Orthorhombic CsK3Cl4 from first principles

The starting structure is a calculated one from the Alexandria database (agm006027729).

Method
The geometry is from HSE06 (our DFT code, 420 eV cutoff) under symmetry constraints. Values from r2SCAN (our DFT code), the machine-learned potential PET-OMAD-S and r2SCAN+D4 (our DFT code) follow a separate relaxation.

Computing times, on virtual CPUs of a shared Intel Xeon server
Method | k-points | One run
HSE06 (our DFT code) | 4×4×6 | 6.9 min on 2 CPUs
r2SCAN (our DFT code) | 4×4×6 | 2.5 min on 1 CPU
r2SCAN+D4 (our DFT code) | 4×4×6 | 90 s on 1 CPU
HLE17 (VASP) | 4×4×6 | not given
M11 (VASP) | 2×2×3 | not given
HSE06+BSE (VASP) | 3×3×5 | not given
PET-OMAD-S | n/a | under 1 s on 1 CPU
One run is the wall time to compute the 8-atom cell from scratch, at fixed geometry with those k-points, plus any analysis of its bands, orbitals and charges, which differs between methods. The time of a method with +BSE in its name includes its semilocal bands and screening, but not the run whose gap it borrows.

Properties
Band gap (eV): HSE06 gives 6.18, r2SCAN gives 5.56, r2SCAN+D4 gives 5.59
Formation energy (eV/atom): HSE06 gives −2.070, r2SCAN gives −2.220, PET-OMAD-S gives −1.977, r2SCAN+D4 gives −2.250
Volume per atom (Å³): HSE06 gives 34.93, r2SCAN gives 34.18, PET-OMAD-S gives 33.15, r2SCAN+D4 gives 33.78
Mean static permittivity: r2SCAN+D4 gives 5.3
Bulk modulus (GPa): PET-OMAD-S gives 16
Harmonic-mean electron mass (m_e): r2SCAN gives 0.447, r2SCAN+D4 gives 0.445

In HSE06 the gap is direct. M11 typically makes a semiconductor's gap 4.2 eV too wide. The hybrid M11 in the program VASP disagrees on the band gap, giving 10.57 eV. Excitons were added by the Bethe-Salpeter equation (HSE06+BSE, in VASP), on PBEsol bands moved rigidly to the gap of HSE06. In tests, such excitons' binding energies lay up to 35% above those of published calculations. The ions are held still. In a polar crystal their screening weakens the real binding, at times severalfold if it is well under 1 eV. The equation's k-mesh and limited bands can put its refractive index 5% off, or 10% near the absorption edge. HSE06's gap is often 1 to 3 eV too narrow in a wide-gap crystal, and about 1 eV in a thin film, which puts the excitons too low by as much, and an index up to 15% too high. In HSE06+BSE, the lowest direct exciton's binding energy is 1.10 eV, the lowest bright exciton's energy is 5.08 eV and the mean refractive index at 589 nm is 1.70. The binding energy counts from the smallest direct gap, and that exciton is bright.

Stability
At 0 K, HSE06 finds no imaginary vibration at the zone centre.

Structure
{"space_group": "Cmmm (No. 65)", "abc_angstrom": [9.269, 13.079, 4.61], "angles": [90, 90, 90], "sites": [["Cl", "4h", 0.2684, 0, 0.5], ["Cl", "4i", 0, 0.2587, 0], ["K", "2b", 0, 0.5, 0], ["K", "4f", 0.25, 0.25, 0.5], ["Cs", "2a", 0, 0, 0]]}

Cs has 6 Cl at 3.38 to 3.39 Å; K has 6 Cl at 3.15 to 3.27 Å.